Relaxed structures: Sr2ZrRuO6

In Sr2ZrRuO6, every Zr atom was replaced by Hf or Pb. Each began in the structure of Sr2ZrRuO6, and the atoms and the lattice relaxed within its symmetry.

Sr2PbRuO6 (P4/mmm), spin-polarized, unstable to distortion according to a learned potential, relaxed in PBEsol (VASP) (doubtful):
{"group": "P4/mmm", "cell": {"a": 5.825, "c": 4.071}, "sites": [["O", "1b", 0, 0, 0.5], ["O", "1d", 0.5, 0.5, 0.5], ["O", "4j", 0.2369, 0.2369, 0], ["Pb", "1c", 0.5, 0.5, 0], ["Ru", "1a", 0, 0, 0], ["Sr", "2e", 0, 0.5, 0.5]]}
